Relaxed structures: AgSAsO

One point defect at a time was put into AgSAsO: As-on-S antisite (site 1 of 2); As vacancy (next to 3 O); Ag vacancy (site 2 of 2). The perfect cell has 32 atoms. Its lattice was held, and the atoms relaxed.

AgSAsO (P21), relaxed in r2SCAN:
{"group": "P2_1", "cell": {"a": 6.338, "b": 4.58, "c": 11.522, "beta": 98.12}, "sites": [["Ag", "2a", 0.0278, 0.4835, 0.2019], ["Ag", "2a", 0.3712, 0.1452, 0.9502], ["As", "2a", 0.1638, 0.8172, 0.4759], ["As", "2a", 0.4227, 0.5334, 0.7125], ["O", "2a", 0.0832, 0.4414, 0.4764], ["O", "2a", 0.329, 0.834, 0.6148], ["S", "2a", 0.1305, 0.4756, 0.8027], ["S", "2a", 0.3874, 0.3314, 0.1525]]}

AgSAsO (P21), relaxed in PBEsol:
{"group": "P2_1", "cell": {"a": 6.232, "b": 4.473, "c": 11.537, "beta": 99.26}, "sites": [["Ag", "2a", 0.0272, 0.4828, 0.1971], ["Ag", "2a", 0.3742, 0.1693, 0.9469], ["As", "2a", 0.1651, 0.8095, 0.4725], ["As", "2a", 0.4335, 0.5284, 0.7129], ["O", "2a", 0.0894, 0.4191, 0.478], ["O", "2a", 0.3472, 0.8346, 0.6107], ["S", "2a", 0.1269, 0.4767, 0.795], ["S", "2a", 0.3826, 0.3414, 0.1474]]}

A neutral As-on-S antisite (site 1 of 2) in AgSAsO (P21), 32-atom cell, relaxed in r2SCAN:
32
Lattice="-6.3336 4.5798 0.2252 -6.3336 -4.5798 0.2252 5.1133 0 11.2323" pbc="T T T"
Ag -2.384 -1.748 0.578
Ag -8.593 -1.638 0.73
S -4.015 -3.218 1.73
S -3.933 1.546 1.901
S -1.022 -0.146 2.202
Ag -6.302 -2.399 2.433
S -7.304 -0.148 2.437
Ag -6.321 2.196 2.384
As -2.93 0.162 3.394
As -9.281 0.089 3.538
O -2.49 -3.072 4.349
O -2.406 1.546 4.456
As 0.483 -0.851 5.388
As -5.864 -0.846 5.619
O -6.371 2.006 5.633
O -6.322 -2.574 5.81
O -1.144 -0.296 5.99
As -1.635 1.419 6.068
O -7.503 -0.275 6.195
As -8.013 1.446 6.174
O 1.36 -0.775 6.926
O -4.96 -0.622 7.128
As -4.5 -1.917 8.348
As -4.645 2.434 8.321
S -0.239 -2.214 9.247
Ag -7.702 0.219 9.294
Ag -1.131 0.126 9.379
S 2.81 -0.776 9.535
As -0.2 2.473 9.55
S -3.535 -0.484 9.781
Ag 1.25 0.646 10.829
Ag -6.021 -0.341 11.576

A neutral As-on-S antisite (site 1 of 2) in AgSAsO (P21), 32-atom cell, relaxed in PBEsol:
32
Lattice="-6.2256 4.4729 0.2921 -6.2256 -4.4729 0.2921 4.9054 0 11.1693" pbc="T T T"
Ag -2.343 -1.581 0.68
Ag -8.43 -1.462 0.83
S -3.972 -3.073 1.733
S -3.845 1.563 1.861
S -0.972 -0.115 2.297
Ag -6.167 2.174 2.333
Ag -6.204 -2.305 2.444
S -7.171 -0.093 2.573
As -2.952 0.132 3.406
As -9.201 0.067 3.623
O -2.607 -3.014 4.453
O -2.535 1.511 4.537
As 0.423 -0.9 5.353
As -5.796 -0.921 5.62
O -6.272 1.818 5.746
O -6.228 -2.666 5.893
O -1.252 -0.431 5.938
As -1.686 1.313 6.119
O -7.462 -0.423 6.233
As -7.938 1.322 6.314
O 1.307 -0.755 6.905
O -4.812 -0.65 7.088
As -4.476 -1.897 8.41
As -4.654 2.332 8.376
S -0.342 -2.107 9.285
Ag -1.234 0.177 9.408
Ag -7.781 0.338 9.38
As -0.333 2.506 9.495
S 2.681 -0.779 9.553
S -3.584 -0.386 9.825
Ag 1.17 0.73 10.737
Ag -6.065 -0.267 11.609

A neutral Ag vacancy (site 2 of 2) in AgSAsO (P21), 32-atom cell, relaxed in r2SCAN:
31
Lattice="-6.3336 4.5798 0.2252 -6.3336 -4.5798 0.2252 5.1133 0 11.2323" pbc="T T T"
Ag -9.345 -1.83 0.643
Ag -2.516 -1.397 0.57
S -4.134 -2.945 1.835
S -4.203 1.29 1.983
S -7.663 -0.299 2.094
S -1.129 -0.208 2.344
Ag -6.545 -2.447 2.387
Ag -6.515 2.015 2.579
As -3.047 0.134 3.521
As -9.418 0.18 3.452
O -8.567 1.491 4.402
O -2.493 1.537 4.567
As 0.504 -0.881 5.358
O -6.32 1.966 5.698
O -6.321 -2.605 5.759
As -5.851 -0.879 5.759
O -1.114 -0.332 6.001
As -7.993 1.418 6.107
As -1.61 1.382 6.11
O -7.519 -0.312 6.168
O 1.457 -0.745 6.848
O -5.217 -0.727 7.428
As -4.442 2.531 8.281
As -4.463 -2.034 8.455
S -0.15 -2.356 9.039
Ag -7.471 -0.135 9.437
S 2.803 -0.579 9.507
Ag -0.826 0.035 9.514
S 0.153 2.279 9.732
S -3.346 -0.64 9.862
Ag -5.104 0.869 10.945

A neutral Ag vacancy (site 2 of 2) in AgSAsO (P21), 32-atom cell, relaxed in PBEsol:
31
Lattice="-6.2256 4.4729 0.2921 -6.2256 -4.4729 0.2921 4.9054 0 11.1693" pbc="T T T"
Ag -2.486 -1.256 0.623
Ag -9.142 -1.727 0.747
S -4.125 -2.792 1.815
S -4.139 1.256 1.921
S -7.542 -0.205 2.258
Ag -6.502 -2.364 2.353
S -1.096 -0.191 2.414
Ag -6.383 2.019 2.515
As -3.073 0.093 3.543
As -9.404 0.164 3.533
O -2.552 -3.018 4.373
O -2.587 1.505 4.622
As 0.437 -0.918 5.305
O -6.275 1.804 5.7
As -5.797 -0.904 5.764
O -6.224 -2.655 5.877
O -1.208 -0.434 5.984
O -7.489 -0.423 6.242
As -1.662 1.305 6.155
As -7.95 1.33 6.27
O 1.442 -0.777 6.783
O -5.024 -0.675 7.385
As -4.402 2.432 8.351
As -4.375 -1.977 8.497
S -0.262 -2.295 8.987
S 2.65 -0.493 9.512
Ag -0.884 0.059 9.522
Ag -7.44 -0.114 9.626
S 0.099 2.264 9.705
S -3.327 -0.543 9.948
Ag -5.089 0.929 10.981
